Crystal record: La2Co2PbGe3Si2 (C2)

La2Co2PbGe3Si2 was derived from LaPdGe2Si (I4mm) by replacing Pd by Co, then replacing 25% of the Ge by Pb in an ordered pattern.

How was it computed?
We optimised the atoms and lattice with plane-wave r2SCAN, keeping the symmetry. For comparison we relaxed it with the hybrid HSE06 and PBEsol.

Computing times, on virtual CPUs of a shared AMD EPYC server
Method | k-points | One run
r2SCAN | 6×6×5 | 2.7 min on 1 CPU
PBEsol | 6×6×5 | 90 s on 1 CPU
HSE06 | 6×6×5 | 2.1 min on 6 CPUs
One run is the wall time to compute the 10-atom cell from scratch, at fixed geometry with those k-points, plus any analysis of its bands, orbitals and charges, which differs between methods.

The properties listed below are for a state with no moment on Co. HSE06 tends to make a metal's bands too wide and its moments too large, so a GGA is often nearer to measurement. The density of states is a broadened average over interpolated bands, and can be 20% or more from the value at the Fermi level itself.

Where are the atoms?
data_La2Co2PbGe3Si2
_symmetry_space_group_name_H-M 'C2'
_symmetry_Int_Tables_number 5
_cell_length_a 6.226
_cell_length_b 9.898
_cell_length_c 6.243
_cell_angle_alpha 90
_cell_angle_beta 92.06
_cell_angle_gamma 90
loop_
_atom_site_label
_atom_site_fract_x
_atom_site_fract_y
_atom_site_fract_z
Si1 0.2424 0.8218 0.2455
Pb1 0 0.5028 0.5
Ge1 0 0.9945 0
Ge2 0 0.9996 0.5
Ge3 0 0.5008 0
Co1 0.2654 0.6005 0.2337
La1 0.2452 0.2593 0.2408

What is known of its stability?
At 0 K, PBEsol finds no imaginary vibration at the zone centre. Its r2SCAN energy of mixing from LaCoGe2Si and LaCoPb2Si in the I4mm structure is +32 meV/atom.

What does the calculation predict?
Property | r2SCAN | HSE06 | PBEsol
Formation energy (eV/atom) | −0.471 | −0.422 | −0.571
Volume per atom (Å³) | 19.23 | 18.92 | 18.72
Bulk modulus (GPa) | 97 | n/a | 102
Density of states within 0.4 eV of E_F (states/eV per atom) | 0.37 | 0.28 | 0.39
Shear modulus (GPa) | 54 | n/a | 58
Debye temperature from elasticity (K) | 331 | n/a | 339

It has no band gap in r2SCAN. It has none in HSE06 either.